Relaxed structures: Cd2Hg2ZnS5

Films of Cd2Hg2ZnS5 with (100) faces were cut to different thicknesses. Each has the bulk's composition, and bare surfaces. Indices refer to the conventional cell of the ordered crystal (I-4m2). The in-plane lattice was held at the bulk's, and all atoms relaxed.

Cd2Hg2ZnS5 (I-4m2), relaxed in PBEsol (our DFT code):
{"group": "I-4m2", "cell": {"a": 4.051, "c": 28.931}, "sites": [["Cd", "4e", 0, 0, 0.3015], ["Hg", "4e", 0, 0, 0.0944], ["S", "2d", 0, 0.5, 0.75], ["S", "4f", 0, 0.5, 0.1471], ["S", "4f", 0, 0.5, 0.5416], ["Zn", "2b", 0, 0, 0.5]]}

Cd2Hg2ZnS5 (I-4m2), relaxed in LDA (SIESTA):
{"group": "I-4m2", "cell": {"a": 4.03, "c": 28.647}, "sites": [["Cd", "4e", 0, 0, 0.3013], ["Hg", "4e", 0, 0, 0.0946], ["S", "2d", 0, 0.5, 0.75], ["S", "4f", 0, 0.5, 0.1474], ["S", "4f", 0, 0.5, 0.5418], ["Zn", "2b", 0, 0, 0.5]]}

The (100) surface of Cd2Hg2ZnS5 (I-4m2), 4.0 Å film, relaxed in HSE06 (our DFT code):
20
Lattice="4.0944 0 0 0 29.1955 0 0 0 15.0248" pbc="T T F"
S 0.001 24.627 5.81
S 0.001 1.194 5.98
S 0.001 18.523 6.316
Zn 2.048 0.295 6.647
S 0.001 7.167 6.668
Cd 2.048 23.595 6.731
S 0.001 13.145 6.943
Hg 2.048 17.522 7.299
Hg 0.001 26.608 7.253
Cd 2.048 6.002 7.394
Cd 0.001 20.6 7.631
Hg 0.001 2.924 7.725
Hg 2.048 12.01 7.772
S 2.048 27.743 8.082
Cd 0.001 8.998 8.294
Zn 0.001 14.892 8.378
S 2.048 21.765 8.356
S 2.048 3.926 8.709
S 2.048 15.792 9.045
S 2.048 10.03 9.215

The (100) surface of Cd2Hg2ZnS5 (I-4m2), 4.0 Å film, relaxed in PBEsol (our DFT code):
20
Lattice="4.0529 0 0 0 28.9125 0 0 0 15.0248" pbc="T T F"
S 0.001 24.4 5.831
S 0.001 1.163 5.974
S 0.001 18.338 6.3
S 0.001 7.09 6.644
Zn 2.027 0.29 6.684
Cd 2.027 23.373 6.773
S 0.001 13.041 6.885
Hg 2.027 17.343 7.317
Hg 0.001 26.358 7.285
Cd 2.027 5.939 7.411
Cd 0.001 20.395 7.614
Hg 0.001 2.887 7.708
Hg 2.027 11.902 7.74
S 2.027 27.497 8.14
Cd 0.001 8.917 8.252
Zn 0.001 14.746 8.341
S 2.027 21.547 8.38
S 2.027 3.881 8.724
S 2.027 15.619 9.051
S 2.027 9.943 9.194

The (100) surface of Cd2Hg2ZnS5 (I-4m2), 4.0 Å film, relaxed in r2SCAN (our DFT code):
20
Lattice="4.0817 0 0 0 29.2339 0 0 0 15.0248" pbc="T T F"
S 0.001 24.672 5.824
S 0.001 1.165 5.974
S 0.001 18.541 6.301
Zn 2.042 0.293 6.671
S 0.001 7.168 6.654
Cd 2.042 23.639 6.77
S 0.001 13.194 6.9
Hg 2.042 17.53 7.317
Hg 0.001 26.655 7.271
Cd 2.042 6.002 7.41
Cd 0.001 20.619 7.615
Hg 0.001 2.913 7.707
Hg 2.042 12.038 7.754
S 2.042 27.811 8.125
Cd 0.001 9.022 8.255
Zn 0.001 14.91 8.354
S 2.042 21.785 8.371
S 2.042 3.924 8.724
S 2.042 15.782 9.051
S 2.042 10.056 9.201

The (100) surface of Cd2Hg2ZnS5 (I-4m2), 4.0 Å film, relaxed in LDA (SIESTA):
20
Lattice="4.03 0 0 0 28.6512 0 0 0 15.0248" pbc="T T F"
S 0.001 1.074 5.849
S 0.001 24.34 6.097
S 0.001 17.988 6.272
S 0.001 13.141 6.625
Zn 2.016 0.289 6.704
S 0.001 6.897 6.714
Cd 2.016 23.247 6.975
Hg 2.016 17.043 7.359
Cd 2.016 5.77 7.534
Hg 2.016 11.979 7.485
Cd 0.001 20.095 7.491
Hg 0.001 26.304 7.54
Hg 0.001 2.718 7.666
Cd 0.001 8.921 8.05
Zn 0.001 14.615 8.32
S 2.016 21.223 8.31
S 2.016 27.467 8.399
S 2.016 3.663 8.753
S 2.016 10.014 8.928
S 2.016 15.399 9.176

The (100) surface of Cd2Hg2ZnS5 (I-4m2), 6.1 Å film, relaxed in HSE06 (our DFT code):
30
Lattice="4.0944 0 0 0 29.1955 0 0 0 17.0496" pbc="T T F"
S 0.001 1.139 6.344
S 0.001 7.197 6.35
S 0.001 18.938 6.337
S 0.001 24.904 6.296
S 0.001 13.327 6.463
Cd 2.048 5.93 6.816
Cd 2.048 23.648 6.793
Zn 2.048 0.186 6.868
Hg 2.048 12.036 6.9
Hg 2.048 17.678 6.862
Hg 0.001 2.491 8.525
S 2.048 4.079 8.525
Cd 0.001 8.54 8.525
S 2.048 10.095 8.525
Zn 0.001 14.475 8.525
S 2.048 15.769 8.525
Cd 0.001 20.275 8.525
S 2.048 21.821 8.525
Hg 0.001 26.166 8.525
S 2.048 27.763 8.525
Hg 2.048 12.036 10.15
Zn 2.048 0.186 10.182
Cd 2.048 5.93 10.234
Hg 2.048 17.678 10.187
Cd 2.048 23.648 10.256
S 0.001 13.327 10.587
S 0.001 1.139 10.706
S 0.001 7.197 10.7
S 0.001 18.938 10.713
S 0.001 24.904 10.754

The (100) surface of Cd2Hg2ZnS5 (I-4m2), 6.1 Å film, relaxed in PBEsol (our DFT code):
30
Lattice="4.0529 0 0 0 28.9125 0 0 0 17.0496" pbc="T T F"
S 0.001 1.122 6.337
S 0.001 7.138 6.345
S 0.001 18.775 6.333
S 0.001 24.678 6.284
S 0.001 13.223 6.467
Cd 2.027 23.435 6.843
Zn 2.027 0.192 6.909
Cd 2.027 5.884 6.872
Hg 2.027 11.927 6.947
Hg 2.028 17.518 6.911
Hg 0.001 2.423 8.525
S 2.027 4.017 8.525
Cd 0.001 8.427 8.525
S 2.027 9.97 8.525
Zn 0.001 14.321 8.525
S 2.027 15.59 8.525
Cd 0.001 20.057 8.525
S 2.027 21.597 8.525
Hg 0.001 25.88 8.525
S 2.027 27.482 8.525
Zn 2.027 0.192 10.141
Hg 2.028 11.927 10.102
Hg 2.027 17.518 10.139
Cd 2.027 5.884 10.178
Cd 2.028 23.435 10.206
S 0.001 13.223 10.582
S 0.001 1.122 10.712
S 0.001 7.138 10.705
S 0.001 18.775 10.716
S 0.001 24.678 10.765

The (100) surface of Cd2Hg2ZnS5 (I-4m2), 6.1 Å film, relaxed in r2SCAN (our DFT code):
30
Lattice="4.0817 0 0 0 29.2339 0 0 0 17.0496" pbc="T T F"
S 0.001 1.115 6.327
S 0.001 7.204 6.343
S 0.001 18.982 6.327
S 0.001 24.956 6.274
S 0.001 13.374 6.467
Cd 2.042 5.933 6.844
Cd 2.042 23.698 6.814
Zn 2.042 0.186 6.883
Hg 2.042 12.062 6.927
Hg 2.042 17.708 6.888
Hg 0.001 2.443 8.525
S 2.042 4.061 8.525
Cd 0.001 8.53 8.525
S 2.042 10.092 8.525
Zn 0.001 14.493 8.525
S 2.042 15.771 8.525
Cd 0.001 20.295 8.525
S 2.042 21.855 8.525
Hg 0.001 26.181 8.525
S 2.042 27.81 8.525
Hg 2.042 12.062 10.123
Zn 2.042 0.186 10.167
Cd 2.042 5.933 10.206
Hg 2.042 17.708 10.161
Cd 2.042 23.698 10.236
S 0.001 13.374 10.583
S 0.001 1.115 10.723
S 0.001 7.204 10.706
S 0.001 18.982 10.722
S 0.001 24.956 10.775

The (100) surface of Cd2Hg2ZnS5 (I-4m2), 6.1 Å film, relaxed in LDA (SIESTA):
30
Lattice="4.03 0 0 0 28.6512 0 0 0 17.0496" pbc="T T F"
S 0.001 1.12 6.317
S 0.001 7.071 6.343
S 0.001 18.649 6.335
S 0.001 24.485 6.263
S 0.001 13.117 6.462
Zn 2.016 0.169 6.915
Cd 2.016 5.815 6.9
Cd 2.016 23.241 6.853
Hg 2.016 11.822 6.992
Hg 2.016 17.39 6.951
Hg 0.001 2.343 8.525
S 2.016 3.944 8.525
Cd 0.001 8.309 8.525
S 2.016 9.845 8.525
Zn 0.001 14.186 8.525
S 2.016 15.453 8.525
Cd 0.001 19.889 8.525
S 2.016 21.417 8.525
Hg 0.001 25.604 8.525
S 2.016 27.202 8.525
Zn 2.016 0.169 10.134
Cd 2.016 5.815 10.15
Hg 2.016 11.822 10.058
Hg 2.016 17.39 10.099
Cd 2.016 23.241 10.197
S 0.001 13.117 10.587
S 0.001 1.12 10.733
S 0.001 7.071 10.707
S 0.001 18.649 10.714
S 0.001 24.485 10.786

The (100) surface of Cd2Hg2ZnS5 (I-4m2), 8.1 Å film, relaxed in HSE06 (our DFT code):
40
Lattice="4.0944 0 0 0 29.1955 0 0 0 19.0744" pbc="T T F"
S 0.001 7.209 6.202
S 0.001 18.899 6.282
S 0.001 24.825 6.309
S 0.001 1.08 6.359
S 0.001 13.335 6.395
Cd 2.048 6.03 6.87
Zn 2.048 0.207 7.033
Hg 2.048 12.101 7.001
Hg 2.048 17.686 6.955
Cd 2.048 23.641 7.026
Cd 0.001 8.7 8.215
Hg 0.001 2.69 8.279
Hg 0.001 26.319 8.296
Zn 0.001 14.565 8.354
Cd 0.001 20.306 8.358
S 2.048 4.199 8.562
S 2.048 10.162 8.555
S 2.048 15.794 8.564
S 2.048 21.793 8.672
S 2.048 27.816 8.693
S 0.001 7.195 10.402
S 0.001 13.218 10.381
S 0.001 1.196 10.51
S 0.001 18.797 10.513
S 0.001 24.76 10.52
Cd 2.048 5.708 10.717
Zn 2.048 29.163 10.72
Hg 2.048 11.721 10.778
Hg 2.048 17.288 10.795
Cd 2.048 23.298 10.859
Cd 0.001 9.044 12.049
Zn 0.001 14.805 12.041
Hg 0.001 3.088 12.119
Hg 0.001 26.699 12.074
Cd 0.001 20.627 12.204
S 2.048 15.678 12.715
S 2.048 27.932 12.679
S 2.048 4.301 12.793
S 2.048 10.227 12.765
S 2.048 21.807 12.872

The (100) surface of Cd2Hg2ZnS5 (I-4m2), 8.1 Å film, relaxed in PBEsol (our DFT code):
40
Lattice="4.0529 0 0 0 28.9125 0 0 0 19.0744" pbc="T T F"
S 0.001 7.142 6.213
S 0.001 18.727 6.28
S 0.001 24.591 6.316
S 0.001 1.065 6.365
S 0.001 13.218 6.408
Cd 2.028 5.989 6.948
Hg 2.028 17.527 7.009
Zn 2.028 0.227 7.082
Hg 2.028 11.99 7.064
Cd 2.028 23.437 7.093
Cd 0.001 8.596 8.226
Hg 0.001 2.64 8.298
Hg 0.001 26.063 8.307
Zn 0.001 14.413 8.361
Cd 0.001 20.098 8.356
S 2.028 4.149 8.594
S 2.028 10.048 8.585
S 2.028 15.621 8.575
S 2.028 21.571 8.692
S 2.028 27.557 8.717
S 0.001 7.115 10.382
S 0.001 13.1 10.358
S 0.001 1.165 10.499
S 0.001 18.606 10.48
S 0.001 24.504 10.49
Cd 2.027 5.642 10.719
Zn 2.028 28.869 10.713
Hg 2.027 11.607 10.768
Hg 2.027 17.096 10.776
Cd 2.027 23.053 10.848
Cd 0.001 8.98 11.981
Zn 0.001 14.683 11.992
Hg 0.001 26.446 12.011
Hg 0.001 3.071 12.066
Cd 0.001 20.445 12.126
S 2.027 15.521 12.71
S 2.028 27.674 12.667
S 2.027 4.271 12.795
S 2.027 10.134 12.758
S 2.027 21.598 12.861

The (100) surface of Cd2Hg2ZnS5 (I-4m2), 8.1 Å film, relaxed in r2SCAN (our DFT code):
40
Lattice="4.0817 0 0 0 29.2339 0 0 0 19.0744" pbc="T T F"
S 0.001 7.211 6.194
S 0.001 18.935 6.26
S 0.001 24.854 6.3
S 0.001 1.051 6.355
S 0.001 13.367 6.398
Cd 2.042 6.045 6.917
Hg 2.042 17.717 6.984
Zn 2.042 0.215 7.064
Hg 2.042 12.123 7.052
Cd 2.042 23.689 7.083
Cd 0.001 8.707 8.199
Hg 0.001 2.673 8.269
Zn 0.001 14.589 8.341
Cd 0.001 20.325 8.342
Hg 0.001 26.375 8.264
S 2.042 4.195 8.585
S 2.042 10.164 8.582
S 2.042 15.799 8.564
S 2.042 21.812 8.695
S 2.042 27.875 8.716
S 0.001 7.195 10.38
S 0.001 13.258 10.358
S 0.001 1.182 10.51
S 0.001 18.812 10.489
S 0.001 24.781 10.492
Cd 2.042 5.708 10.732
Zn 2.042 29.206 10.733
Hg 2.042 11.758 10.81
Hg 2.042 17.29 10.805
Cd 2.042 23.324 10.876
Cd 0.001 9.072 11.992
Zn 0.001 14.832 12.011
Hg 0.001 26.74 12.023
Hg 0.001 3.1 12.09
Cd 0.001 20.662 12.157
S 2.042 15.668 12.72
S 2.042 27.984 12.677
S 2.042 4.318 12.815
S 2.042 10.237 12.774
S 2.042 21.828 12.881

The (100) surface of Cd2Hg2ZnS5 (I-4m2), 8.1 Å film, relaxed in LDA (SIESTA):
40
Lattice="4.03 0 0 0 28.6512 0 0 0 19.0744" pbc="T T F"
S 0.001 7.052 6.21
S 0.001 18.588 6.286
S 0.001 24.379 6.317
S 0.001 1.045 6.353
S 0.001 13.112 6.37
Cd 2.016 5.925 7.011
Zn 2.016 0.218 7.129
Hg 2.016 11.91 7.108
Hg 2.016 17.408 7.07
Cd 2.016 23.253 7.152
Cd 0.001 8.506 8.2
Hg 0.001 2.587 8.302
Zn 0.001 14.281 8.328
Hg 0.001 25.807 8.336
Cd 0.001 19.936 8.356
S 2.016 4.09 8.638
S 2.016 9.941 8.59
S 2.016 15.475 8.591
S 2.016 21.384 8.737
S 2.016 27.288 8.764
S 0.001 7.059 10.338
S 0.001 12.962 10.31
S 0.001 18.415 10.437
S 0.001 1.149 10.483
S 0.001 24.267 10.484
Cd 2.016 5.611 10.719
Hg 2.016 11.481 10.739
Zn 2.016 28.606 10.747
Hg 2.016 16.913 10.772
Cd 2.016 22.831 10.875
Cd 0.001 8.927 11.922
Zn 0.001 14.544 11.946
Hg 0.001 3.082 12.004
Hg 0.001 26.236 11.966
Cd 0.001 20.251 12.063
S 2.016 15.371 12.722
S 2.016 27.437 12.705
S 2.016 4.262 12.789
S 2.016 10.054 12.757
S 2.016 21.378 12.865
